Computed properties of Hf2Ir3Ni3 (Pmmm)

The starting structure is a calculated one from the Alexandria database (agm005574167).

VASP relaxed the cell in r2SCAN, with PBE PAW potentials (Ni, Hf_pv, Ir), a 450 eV cutoff, Gaussian smearing of 0.1 eV. A copy was also relaxed with the machine-learned potential MACE-MPA-0.

Computing times, on virtual CPUs of a shared Intel Xeon server
Method | k-points | One run
r2SCAN (VASP) | 9×9×5 | not given
r2SCAN (GPAW) | 9×9×5 | 5.1 min on 8 CPUs
MS-PBEl (VASP) | 9×9×5 | not given
MACE-MPA-0 | n/a | under 1 s on 1 CPU
One run is the wall time to compute the 8-atom cell from scratch, at fixed geometry with those k-points, plus any analysis of its bands, orbitals and charges, which differs between methods.

The properties listed below are for a state with no moment on Ni. The density of states is a broadened average over interpolated bands, and can be 20% or more from the value at the Fermi level itself.

The crystal is orthorhombic (Pmmm). Its primitive cell in extended XYZ format, in Å:
8
Lattice="0 -3.853 0 0 0 3.8688 -7.561 0 0" pbc="T T T"
Ni 0 -1.927 0
Ni -1.878 -1.927 1.934
Ni -5.683 -1.927 1.934
Hf -1.859 0 0
Hf -5.702 0 0
Ir -3.781 -1.927 0
Ir 0 0 1.934
Ir -3.781 0 1.934

Property | r2SCAN | MACE-MPA-0
Formation energy (eV/atom) | −0.691 | −0.663
Volume per atom (Å³) | 14.09 | 14.47
Bulk modulus (GPa) | n/a | 221
Density of states at E_F (states/eV per atom) | 0.80 | n/a

It has no band gap in r2SCAN, and the states at the Fermi level are mainly Ni d and Ir d.

At 0 K, MACE-MPA-0 finds no imaginary vibration in a supercell of 32 atoms.